Relaxed structures: SnGeSi3

One point defect at a time was put into SnGeSi3: Si vacancy (next to 1 Ge and 3 Sn); Sn vacancy. The perfect cell has 30 atoms. Its lattice was held, and the atoms relaxed.

SnGeSi3 (C2/m), relaxed in PBEsol (our DFT code):
{"group": "C2/m", "cell": {"a": 6.979, "b": 4.03, "c": 16.67, "beta": 98.03}, "sites": [["Ge", "4i", 0.1749, 0.5, 0.0248], ["Si", "4i", 0.0238, 0.5, 0.5714], ["Si", "4i", 0.1287, 0, 0.3861], ["Si", "4i", 0.2231, 0.5, 0.1694], ["Sn", "4i", 0.0763, 0, 0.2288]]}

SnGeSi3 (C2/m), relaxed in LDA (CP2K):
{"group": "C2/m", "cell": {"a": 6.909, "b": 3.985, "c": 16.465, "beta": 98.04}, "sites": [["Ge", "4i", 0.1748, 0.5, 0.0245], ["Si", "4i", 0.0239, 0.5, 0.5717], ["Si", "4i", 0.1283, 0, 0.3849], ["Si", "4i", 0.2233, 0.5, 0.1695], ["Sn", "4i", 0.0759, 0, 0.2277]]}

A neutral Si vacancy (next to 1 Ge and 3 Sn) in SnGeSi3 (C2/m), 30-atom cell, relaxed in PBEsol (our DFT code):
29
Lattice="-6.0436 -3.4893 -0.0004 -6.0446 3.4911 -0.0002 2.014 -1.1642 -16.5065" pbc="T T T"
Ge -8.087 -0.056 -16.17
Ge -3.999 0.044 -16.163
Ge -0.085 0.043 -16.199
Si -8.072 -0.008 -13.767
Si -4.03 0.013 -13.762
Si -0.02 0.009 -13.786
Sn -6.051 -1.161 -12.749
Sn -2.021 -1.163 -12.749
Sn -4.05 2.337 -12.736
Si -10.072 -1.162 -10.107
Si -6.038 -1.163 -10.129
Si -2.01 -1.168 -10.129
Si -8.042 -2.335 -9.402
Si -4.025 -2.319 -9.396
Si -6.047 1.159 -9.396
Si -8.037 -2.335 -7.02
Si -4.015 -2.331 -7.015
Si -6.029 1.159 -7.015
Si -6.007 -3.507 -6.276
Si -8.057 -0.015 -6.303
Si -4.012 0.013 -6.299
Sn -8.375 -0.222 -3.664
Sn -3.989 0.387 -3.655
Sn -5.7 -3.681 -3.606
Si -2.011 -1.193 -2.826
Si -6.021 -1.145 -2.826
Ge -4.078 2.346 -0.801
Ge -2.04 -1.163 -0.432
Ge -6.063 -1.146 -0.432

A neutral Si vacancy (next to 1 Ge and 3 Sn) in SnGeSi3 (C2/m), 30-atom cell, relaxed in LDA (CP2K):
29
Lattice="-5.983 -3.4543 0.0003 -5.9802 3.4494 0.0001 1.9939 -1.1495 -16.303" pbc="T T T"
Ge -0.134 0.078 -16.055
Ge -2.086 -3.451 -15.94
Ge -4.034 0.076 -15.939
Si -8.017 0.007 -13.568
Si -4.018 0.029 -13.568
Si -0.057 0.032 -13.646
Sn -6.013 -1.143 -12.607
Sn -2.018 -1.129 -12.607
Sn -4.042 2.332 -12.601
Si -5.965 -1.161 -10.021
Si -1.978 -1.162 -10.022
Si -3.976 2.293 -10.004
Si -3.974 -2.308 -9.288
Si -5.969 1.139 -9.288
Si -1.958 1.13 -9.294
Si -3.937 -2.338 -6.928
Si -5.924 1.123 -6.928
Si -1.921 1.108 -6.932
Si -7.927 -0.046 -6.234
Si -3.926 -0.02 -6.234
Si 0.091 -0.052 -6.141
Sn -8.213 -0.28 -3.655
Sn -3.867 0.344 -3.654
Sn 0.362 -0.209 -3.452
Si -1.982 -1.241 -2.791
Si -5.898 -1.118 -2.791
Ge -4.148 2.392 -0.738
Ge -6.045 -1.086 -0.427
Ge -2.085 -1.132 -0.427

A neutral Sn vacancy in SnGeSi3 (C2/m), 30-atom cell, relaxed in PBEsol (our DFT code):
29
Lattice="-6.0436 -3.4893 -0.0004 -6.0446 3.4911 -0.0002 2.014 -1.1642 -16.5065" pbc="T T T"
Ge -8.27 -0.133 -16.209
Ge -0.243 -0.076 -16.228
Ge -4.17 -0.052 -16.098
Si -8.197 -0.069 -13.775
Si -0.141 -0.057 -13.79
Si -4.145 -0.044 -13.696
Sn -6.179 -1.227 -12.716
Sn -2.123 -1.229 -12.702
Sn -4.164 2.296 -12.688
Si -6.104 -1.19 -10.069
Si -2.072 -1.189 -10.06
Si -4.093 2.311 -10.038
Si -4.082 -2.335 -9.303
Si -6.106 1.136 -9.319
Si -2.06 1.14 -9.31
Si -4.042 -2.323 -6.904
Si -6.064 1.157 -6.927
Si -2.025 1.16 -6.909
Si -4.048 0.032 -6.183
Si 0.013 -0.025 -6.177
Si -8.078 -0.005 -6.137
Si -8.276 -0.132 -3.743
Sn -5.738 -3.633 -3.491
Sn -3.988 0.376 -3.51
Si -2.038 -1.384 -2.872
Si -6.229 -1.045 -2.872
Ge -4.286 2.217 -0.794
Ge -2.185 -1.296 -0.466
Ge -6.257 -1.203 -0.466

A neutral Sn vacancy in SnGeSi3 (C2/m), 30-atom cell, relaxed in LDA (CP2K):
29
Lattice="-5.983 -3.4543 0.0003 -5.9802 3.4494 0.0001 1.9939 -1.1495 -16.303" pbc="T T T"
Ge -0.274 0.003 -16.081
Ge -2.244 -3.487 -15.939
Ge -4.186 0.021 -15.897
Si -0.174 -0.015 -13.643
Si -8.135 -0.03 -13.549
Si -4.126 -0.009 -13.521
Sn -6.125 -1.191 -12.576
Sn -2.12 -1.168 -12.558
Sn -4.154 2.3 -12.556
Si -6.028 -1.197 -9.966
Si -2.042 -1.188 -9.955
Si -4.042 2.264 -9.94
Si -4.03 -2.34 -9.203
Si -6.033 1.106 -9.218
Si -2.017 1.109 -9.207
Si -3.968 -2.363 -6.825
Si -5.969 1.092 -6.849
Si -1.957 1.091 -6.826
Si -7.956 -0.066 -6.059
Si 0.063 -0.087 -6.053
Si -3.969 -0.036 -6.149
Si -8.124 -0.212 -3.688
Sn -3.902 0.312 -3.567
Sn 0.288 -0.219 -3.351
Si -2.047 -1.415 -2.827
Si -6.085 -1.07 -2.826
Ge -4.322 2.337 -0.713
Ge -2.223 -1.224 -0.453
Ge -6.21 -1.118 -0.446
